Crystal record: Cd2Hg2STe3 (Cm)

The starting structure is that of CdTe (F-43m), with 1/4 of the Te replaced by S and 1/2 of the Cd replaced by Hg in one ordered arrangement.

We optimised the atoms and lattice with plane-wave r2SCAN in our DFT code, keeping the symmetry. For comparison we relaxed it with PBEsol (our DFT code), the machine-learned potential PET-OMAD-S and the hybrid HSE06 (our DFT code).

Computing times, on virtual CPUs of a shared AMD EPYC server
Method | k-points | One run
r2SCAN (our DFT code) | 6×6×3 | 2.1 min on 1 CPU
r2SCAN (VASP) | 6×6×3 | not given
PBEsol (our DFT code) | 6×6×3 | 1.8 min on 1 CPU
r2SCAN+D4 (our DFT code) | 6×6×3 | 58 s on 1 CPU
HSE06 (our DFT code) | 3×3×2 | 79 s on 1 CPU
PET-OMAD-S | n/a | under 1 s on 1 CPU
One run is the wall time to compute the 8-atom cell from scratch, at fixed geometry with those k-points, plus any analysis of its bands, orbitals and charges, which differs between methods. Semilocal runs correct the energies, forces and stresses of HSE06 (our DFT code) for a coarse k-mesh, and a single run's time leaves them out.

The formation energy's elemental references include the S8 molecule.

Property | r2SCAN | PBEsol | PET-OMAD-S | HSE06
Formation energy (eV/atom) | −0.381 | −0.270 | −0.264 | −0.422
Bulk modulus (GPa) | n/a | 44 | 43 | n/a
Shear modulus (GPa) | n/a | 14 | 13 | n/a

At 0 K, PBEsol finds no imaginary vibration at the zone centre.

data_Cd2Hg2STe3
_symmetry_space_group_name_H-M 'Cm'
_symmetry_Int_Tables_number 8
_cell_length_a 14.991
_cell_length_b 4.537
_cell_length_c 7.842
_cell_angle_alpha 90
_cell_angle_beta 100.34
_cell_angle_gamma 90
loop_
_atom_site_label
_atom_site_fract_x
_atom_site_fract_y
_atom_site_fract_z
S1 0.4399 0 0.8154
Cd1 0.2679 0 0.7515
Cd2 0.7434 0 0.2488
Te1 0.6894 0 0.5712
Te2 0.1848 0 0.0494
Te3 0.9354 0 0.3113
Hg1 0.9932 0 0.9822
Hg2 0.4959 0 0.5201